Monoclinic Nb3WO8 from first principles

The starting structure is that of NbO2 (P4_2/mnm), with 1/4 of the Nb replaced by W in one ordered arrangement.

How was it computed?
We optimised the atoms and lattice with plane-wave PBEsol in VASP, keeping the symmetry. For comparison we relaxed it with the machine-learned potential PET-MAD-S 1.6.

Computing times, on virtual CPUs of a shared server
Method | k-points | One run
PBEsol (VASP) | 7×12×4 | 3 min on 4 CPUs
r2SCAN (VASP) | 7×12×4 | 3.5 min on 12 CPUs
PET-MAD-S 1.6 | n/a | under 1 s on 1 CPU
One run is the wall time to compute the 12-atom cell from scratch, at fixed geometry with those k-points, plus any analysis of its bands, orbitals and charges, which differs between methods.

A machine-learned potential finds that this structure, once disturbed, distorts and gains at least 17 meV per atom. The density of states is a broadened average over interpolated bands, and can be 20% or more from the value at the Fermi level itself.

Where are the atoms?
data_Nb3WO8
_symmetry_space_group_name_H-M 'P2/m'
_symmetry_Int_Tables_number 10
_cell_length_a 4.942
_cell_length_b 2.817
_cell_length_c 9.9
_cell_angle_alpha 90
_cell_angle_beta 90.23
_cell_angle_gamma 90
loop_
_atom_site_label
_atom_site_fract_x
_atom_site_fract_y
_atom_site_fract_z
O1 0.2826 0 0.6452
O2 0.7884 0.5 0.104
O3 0.2824 0 0.1397
O4 0.2148 0.5 0.3927
Nb1 0.4982 0.5 0.25
Nb2 0 0 0.5
W1 0 0 0

What is known of its stability?
At 0 K, PET-MAD-S 1.6 finds it unstable, with imaginary vibration in a supercell of 48 atoms (down to 386i cm⁻¹).

What does the calculation predict?
Method | Formation energy (eV/atom) | Volume per atom (Å³) | Bulk modulus (GPa) | Density of states within 0.4 eV of E_F (states/eV per atom)
PBEsol | −2.464 | 11.48 | n/a | 0.44
PET-MAD-S 1.6 | n/a | 11.58 | 234 | n/a

It has no band gap in PBEsol, and the states at the Fermi level are mainly Nb d and W d.